Computed properties of Zn3In3Si2TaO14 (P321)

Zn3In3Si2TaO14 was derived from Ca3Al3Si2TaO14 (P321) by replacing Ca by Zn, then replacing Al by In.

Method
We optimised the atoms and lattice with plane-wave HSE06 in VASP, keeping the symmetry. For comparison we relaxed it with r2SCAN (VASP) and the machine-learned potential MACE-MPA-0.

Computing times, on virtual CPUs of a shared Intel Xeon server
Method | k-points | One run
HSE06 (VASP) | 2×2×3 | 16 min on 16 CPUs
r2SCAN (VASP) | 4×4×5 | 3.7 min on 8 CPUs
r2SCAN+rVV10 (VASP) | 4×4×5 | 9 min on 6 CPUs
PBE0 (VASP) | 2×2×3 | 6.7 min on 16 CPUs
MACE-MPA-0 | n/a | under 1 s on 1 CPU
One run is the wall time to compute the 23-atom cell from scratch, at fixed geometry with those k-points, plus any analysis of its bands, orbitals and charges, which differs between methods. Semilocal runs correct the energies, forces and stresses of HSE06 (VASP) for a coarse k-mesh, and a single run's time leaves them out.

A machine-learned potential finds that this structure, once disturbed, distorts and gains at least 56 meV per atom. The HSE06 k-mesh is coarse, which can put its gap about 0.05 eV off.

Structure
The crystal is trigonal, P321 (No. 150), with a = 7.978 Å, c = 5.132 Å. Its sites are O 2d (1/3, 2/3, 0.323), 6g (0.1702, 0.2173, 0.235), 6g (0.5003, 0.1266, 0.243); In 3f (0, 0.2667, 1/2); Si 2d (2/3, 1/3, 0.369); Zn 3e (0, 0.5963, 0); Ta 1a (0, 0, 0). Ta has 6 O at 1.99 Å; Zn has 4 O at 1.98 to 2.09 Å; In has 4 O at 2.09 Å.

Stability
At 0 K, MACE-MPA-0 finds it unstable, with imaginary vibration at the zone centre (down to 85i cm⁻¹).

Properties
Property | Method and value
Band gap (eV) | HSE06 gives 3.63, r2SCAN gives 2.57
Formation energy (eV/atom) | HSE06 gives −2.059, r2SCAN gives −2.191, MACE-MPA-0 gives −2.089
Volume per atom (Å³) | HSE06 gives 12.30, r2SCAN gives 12.23, MACE-MPA-0 gives 12.82
Harmonic-mean electron mass (m_e) | r2SCAN gives 0.350

In HSE06 the gap is indirect; the conduction edge is mainly In s and O s. AK13 in the program VASP disagrees on the harmonic-mean electron mass, giving 0.443 m_e.